Relaxed structures: PtSn2

In PtSn2, one Sn atom in 16 was replaced by Mg, V or W. All runs used one cell of 24 atoms, in which the atoms and the lattice relaxed.

Mg substituting for Sn in PtSn2 (Fm-3m), 1 in 16, relaxed in r2SCAN (VASP):
{"group": "F-43m", "cell": {"a": 12.893}, "sites": [["Mg", "4a", 0, 0, 0], ["Pt", "16e", 0.1235, 0.1235, 0.6235], ["Pt", "16e", 0.1254, 0.1254, 0.1254], ["Sn", "4b", 0, 0, 0.5], ["Sn", "4c", 0.25, 0.25, 0.25], ["Sn", "4d", 0.25, 0.25, 0.75], ["Sn", "24f", 0, 0, 0.2442], ["Sn", "24g", 0.0002, 0.25, 0.25]]}

Mg substituting for Sn in PtSn2 (Fm-3m), 1 in 16, relaxed in PBEsol (VASP):
{"group": "F-43m", "cell": {"a": 12.844}, "sites": [["Mg", "4a", 0, 0, 0], ["Pt", "16e", 0.1236, 0.1236, 0.6236], ["Pt", "16e", 0.1256, 0.1256, 0.1256], ["Sn", "4b", 0, 0, 0.5], ["Sn", "4c", 0.25, 0.25, 0.25], ["Sn", "4d", 0.25, 0.25, 0.75], ["Sn", "24f", 0, 0, 0.2445], ["Sn", "24g", 0, 0.25, 0.25]]}

Mg substituting for Sn in PtSn2 (Fm-3m), 1 in 16, relaxed in BEEF-vdW (VASP):
{"group": "F-43m", "cell": {"a": 13.146}, "sites": [["Mg", "4a", 0, 0, 0], ["Pt", "16e", 0.1237, 0.1237, 0.6237], ["Pt", "16e", 0.1248, 0.1248, 0.1248], ["Sn", "4b", 0, 0, 0.5], ["Sn", "4c", 0.25, 0.25, 0.25], ["Sn", "4d", 0.25, 0.25, 0.75], ["Sn", "24f", 0, 0, 0.2447], ["Sn", "24g", 0, 0.25, 0.75]]}

V substituting for Sn in PtSn2 (Fm-3m), 1 in 16, spin-polarized, relaxed in r2SCAN (VASP):
{"group": "F-43m", "cell": {"a": 12.887}, "sites": [["Pt", "16e", 0.1232, 0.1232, 0.1232], ["Pt", "16e", 0.1235, 0.1235, 0.6235], ["Sn", "4b", 0, 0, 0.5], ["Sn", "4c", 0.25, 0.25, 0.25], ["Sn", "4d", 0.25, 0.25, 0.75], ["Sn", "24f", 0, 0, 0.2434], ["Sn", "24g", 0.0007, 0.25, 0.25], ["V", "4a", 0, 0, 0]]}

V substituting for Sn in PtSn2 (Fm-3m), 1 in 16, spin-polarized, relaxed in PBEsol (VASP):
{"group": "F-43m", "cell": {"a": 12.822}, "sites": [["Pt", "16e", 0.1217, 0.1217, 0.1217], ["Pt", "16e", 0.1236, 0.1236, 0.6236], ["Sn", "4b", 0, 0, 0.5], ["Sn", "4c", 0.25, 0.25, 0.25], ["Sn", "4d", 0.25, 0.25, 0.75], ["Sn", "24f", 0, 0, 0.2436], ["Sn", "24g", 0.0008, 0.25, 0.25], ["V", "4a", 0, 0, 0]]}

V substituting for Sn in PtSn2 (Fm-3m), 1 in 16, spin-polarized, relaxed in BEEF-vdW (VASP):
{"group": "F-43m", "cell": {"a": 13.12}, "sites": [["Pt", "16e", 0.1219, 0.1219, 0.1219], ["Pt", "16e", 0.1237, 0.1237, 0.6237], ["Sn", "4b", 0, 0, 0.5], ["Sn", "4c", 0.25, 0.25, 0.25], ["Sn", "4d", 0.25, 0.25, 0.75], ["Sn", "24f", 0, 0, 0.2432], ["Sn", "24g", 0.0006, 0.25, 0.25], ["V", "4a", 0, 0, 0]]}

W substituting for Sn in PtSn2 (Fm-3m), 1 in 16, relaxed in r2SCAN (VASP):
{"group": "F-43m", "cell": {"a": 12.917}, "sites": [["Pt", "16e", 0.1173, 0.1173, 0.1173], ["Pt", "16e", 0.1245, 0.1245, 0.6245], ["Sn", "4b", 0, 0, 0.5], ["Sn", "4c", 0.25, 0.25, 0.25], ["Sn", "4d", 0.25, 0.25, 0.75], ["Sn", "24f", 0, 0, 0.2471], ["Sn", "24g", 0.001, 0.25, 0.25], ["W", "4a", 0, 0, 0]]}

W substituting for Sn in PtSn2 (Fm-3m), 1 in 16, relaxed in PBEsol (VASP):
{"group": "F-43m", "cell": {"a": 12.855}, "sites": [["Pt", "16e", 0.1176, 0.1176, 0.1176], ["Pt", "16e", 0.1248, 0.1248, 0.6248], ["Sn", "4b", 0, 0, 0.5], ["Sn", "4c", 0.25, 0.25, 0.25], ["Sn", "4d", 0.25, 0.25, 0.75], ["Sn", "24f", 0, 0, 0.2467], ["Sn", "24g", 0.0012, 0.25, 0.25], ["W", "4a", 0, 0, 0]]}

W substituting for Sn in PtSn2 (Fm-3m), 1 in 16, relaxed in BEEF-vdW (VASP):
{"group": "F-43m", "cell": {"a": 13.156}, "sites": [["Pt", "16e", 0.1157, 0.1157, 0.1157], ["Pt", "16e", 0.1252, 0.1252, 0.6252], ["Sn", "4b", 0, 0, 0.5], ["Sn", "4c", 0.25, 0.25, 0.25], ["Sn", "4d", 0.25, 0.25, 0.75], ["Sn", "24f", 0, 0, 0.2464], ["Sn", "24g", 0.0018, 0.25, 0.25], ["W", "4a", 0, 0, 0]]}
